Relaxed structures: MnHgC4N4Se4

In MnHgC4N4Se4, one Se atom in 8 was replaced by P or S. All runs used one cell of 28 atoms, in which the atoms and the lattice relaxed.

MnHgC4N4Se4 (started in P1), spin-polarized, relaxed in r2SCAN:
{"group": "I-4", "cell": {"a": 11.471, "c": 4.812}, "sites": [["C", "8g", 0.0728, 0.2792, 0.3848], ["Hg", "2b", 0, 0, 0.5], ["Mn", "2d", 0, 0.5, 0.75], ["N", "8g", 0.0448, 0.3609, 0.5122], ["Se", "8g", 0.1184, 0.1554, 0.1851]]}

MnHgC4N4Se4 (started in P1), spin-polarized, relaxed in PBEsol (doubtful: it relaxed to a cell whose proportions differ from the given one's by over 8%):
{"group": "I-4", "cell": {"a": 11.33, "c": 4.86}, "sites": [["C", "8g", 0.0679, 0.7797, 0.8651], ["Hg", "2d", 0, 0.5, 0.75], ["Mn", "2b", 0, 0, 0.5], ["N", "8g", 0.0416, 0.8621, 0.7319], ["Se", "8g", 0.111, 0.6555, 0.0724]]}

MnHgC4N4Se4 (P1), spin-polarized, relaxed in HSE06 (doubtful: it relaxed to a cell whose proportions differ from the given one's by over 8%):
28
Lattice="-5.7479 -5.7481 -2.7014 5.7489 -5.7481 -2.7037 -0.0019 -0.0001 10.8103" pbc="T T T"
N 1.614 -6.172 -2.847
C 2.524 -6.44 -2.182
C -2.523 -5.057 -2.181
Se -1.143 -9.647 -1.588
Se 3.9 -6.893 -1.117
Se -3.898 -4.605 -1.113
C -0.691 -8.271 -0.521
C 0.691 -3.225 -0.522
Hg 0 0 0
N -0.425 -7.364 0.148
N 0.424 -4.134 0.146
Mn 0 -5.748 1.351
N 1.613 -6.172 2.558
N -1.616 -5.322 2.554
C 2.523 -6.44 3.224
C -2.524 -5.057 3.224
Se -1.144 -9.647 3.817
Se 1.143 -1.849 3.818
Se 3.899 -6.893 4.288
Se -3.899 -4.606 4.292
C -0.692 -8.271 4.884
C 0.69 -3.225 4.883
Hg -0.001 0 5.405
N -0.426 -7.364 5.554
N 0.423 -4.134 5.551
Mn -0.001 -5.748 6.757
N -1.617 -5.322 7.959
Se 1.143 -1.849 9.224

P substituting for Se in MnHgC4N4Se4 (P1), 1 in 8, spin-polarized, relaxed in r2SCAN:
28
Lattice="-5.7088 -5.7398 -2.429 5.7096 -5.7521 -2.3872 0.0208 -0.0134 9.6363" pbc="T T T"
N 1.628 -6.294 -2.504
Hg -5.543 -5.63 -2.23
C 2.562 -6.605 -1.878
C -2.506 -4.909 -1.882
Se -1.406 -9.724 -1.476
Se 3.966 -7.12 -0.897
P -3.841 -4.34 -0.933
C 0.791 -3.205 -0.579
C -0.861 -8.292 -0.546
N -0.527 -7.341 0.039
N 0.502 -4.152 0.039
Mn 0.002 -5.744 1.178
N 1.573 -6.281 2.343
N -1.601 -5.227 2.316
Hg 5.68 -5.742 2.469
C -2.529 -4.902 2.941
C 2.498 -6.612 2.97
Se 1.363 -1.774 3.335
Se -1.326 -9.778 3.364
Se -3.939 -4.381 3.919
Se 3.905 -7.137 3.953
C -0.809 -8.323 4.27
C 0.841 -3.199 4.275
N -0.481 -7.368 4.856
N 0.521 -4.15 4.869
Mn 0.075 -5.783 5.978
N -1.545 -5.256 7.15
Se 1.287 -1.79 8.095

P substituting for Se in MnHgC4N4Se4 (P1), 1 in 8, spin-polarized, relaxed in PBEsol (doubtful: it relaxed to a cell whose proportions differ from the given one's by over 8%):
28
Lattice="-5.6449 -5.6566 -2.3689 5.6073 -5.58 -2.4478 -0.0822 -0.0823 9.8026" pbc="T T T"
N 1.553 -6.021 -2.591
Hg -5.436 -5.558 -2.142
C 2.483 -6.335 -1.942
C -2.457 -4.924 -1.798
Se -1.378 -9.548 -1.51
Se 3.859 -6.861 -0.924
P -3.7 -4.546 -0.701
C 0.671 -3.153 -0.563
C -0.886 -8.134 -0.514
N -0.583 -7.192 0.118
N 0.365 -4.08 0.094
Mn -0.1 -5.625 1.233
N 1.461 -6.108 2.357
Hg 5.527 -5.621 2.44
N -1.641 -5.172 2.397
C 2.391 -6.411 3.007
C -2.568 -4.909 3.069
Se 1.192 -1.832 3.316
Se -1.281 -9.618 3.518
Se 3.798 -6.898 4.021
Se -3.966 -4.476 4.113
C -0.83 -8.149 4.446
C 0.732 -3.21 4.359
N -0.558 -7.171 5.04
N 0.436 -4.136 5.02
Mn -0.12 -5.606 6.172
N -1.62 -5.229 7.282
Se 1.081 -1.843 8.23

S substituting for Se in MnHgC4N4Se4 (P1), 1 in 8, spin-polarized, relaxed in r2SCAN:
28
Lattice="-5.7184 -5.7394 -2.4024 5.7258 -5.7431 -2.4074 -0.0074 0.0301 9.563" pbc="T T T"
N 1.585 -6.252 -2.439
C 2.53 -6.583 -1.842
C -2.602 -4.92 -1.84
Se -1.37 -9.691 -1.544
S -3.922 -4.472 -0.992
Se 3.963 -7.111 -0.897
C -0.839 -8.272 -0.589
C 0.864 -3.199 -0.569
Hg 0.01 -11.454 -0.044
N -0.511 -7.336 0.024
N 0.531 -4.142 0.029
Mn 0.007 -5.742 1.163
N 1.596 -6.249 2.319
N -1.586 -5.217 2.303
C 2.533 -6.562 2.936
C -2.519 -4.882 2.916
Se -1.338 -9.645 3.26
Se 1.371 -1.767 3.272
Se 3.957 -7.074 3.896
Se -3.933 -4.341 3.875
C -0.818 -8.235 4.24
C 0.828 -3.177 4.238
N -0.508 -7.297 4.858
N 0.494 -4.107 4.855
Mn -0.042 -5.689 6.014
N -1.649 -5.193 7.13
Se 1.397 -1.741 8.052
Hg -0.027 0.007 9.527

S substituting for Se in MnHgC4N4Se4 (P1), 1 in 8, spin-polarized, relaxed in PBEsol (doubtful: it relaxed to a cell whose proportions differ from the given one's by over 8%):
28
Lattice="-5.6502 -5.6767 -2.4368 5.6488 -5.6646 -2.4585 -0.0212 0.0407 9.7066" pbc="T T T"
N 1.548 -6.137 -2.516
C 2.49 -6.429 -1.879
C -2.56 -4.943 -1.89
Se -1.295 -9.553 -1.597
S -3.862 -4.535 -0.989
Se 3.91 -6.905 -0.88
C -0.798 -8.151 -0.589
C 0.79 -3.169 -0.579
Hg -0.008 -11.297 -0.053
N -0.491 -7.222 0.061
N 0.478 -4.104 0.06
Mn -0.007 -5.664 1.185
N 1.55 -6.131 2.321
N -1.564 -5.178 2.311
C 2.487 -6.416 2.97
C -2.493 -4.873 2.962
Se -1.249 -9.516 3.254
Se 1.259 -1.735 3.295
Se 3.901 -6.886 3.974
Se -3.892 -4.375 3.973
C -0.769 -8.121 4.283
C 0.749 -3.131 4.302
N -0.484 -7.19 4.938
N 0.436 -4.061 4.948
Mn -0.051 -5.62 6.079
N -1.626 -5.174 7.182
Se 1.277 -1.719 8.133
Hg -0.038 0.016 9.671

S substituting for Se in MnHgC4N4Se4 (P1), 1 in 8, spin-polarized, relaxed in HSE06 (doubtful: it relaxed to a cell whose proportions differ from the given one's by over 8%):
28
Lattice="-5.7257 -5.7588 -2.7338 5.739 -5.7565 -2.7677 -0.0309 0.0739 10.8338" pbc="T T T"
N 1.615 -6.182 -2.878
C 2.538 -6.432 -2.225
C -2.574 -5.112 -2.243
Se -1.168 -9.608 -1.643
S -3.856 -4.725 -1.303
Se 3.938 -6.86 -1.176
C -0.722 -8.245 -0.56
C 0.711 -3.23 -0.562
Hg -0.004 -11.456 -0.084
N -0.454 -7.343 0.117
N 0.434 -4.134 0.106
Mn -0.012 -5.737 1.321
N 1.599 -6.159 2.53
N -1.616 -5.288 2.529
C 2.511 -6.412 3.2
C -2.52 -5.015 3.201
Se -1.126 -9.558 3.74
Se 1.131 -1.794 3.839
Se 3.894 -6.845 4.264
Se -3.888 -4.552 4.27
C -0.681 -8.211 4.849
C 0.664 -3.172 4.894
N -0.427 -7.315 5.538
N 0.389 -4.083 5.555
Mn -0.052 -5.697 6.764
N -1.674 -5.293 7.942
Se 1.153 -1.784 9.206
Hg -0.041 0.045 10.751
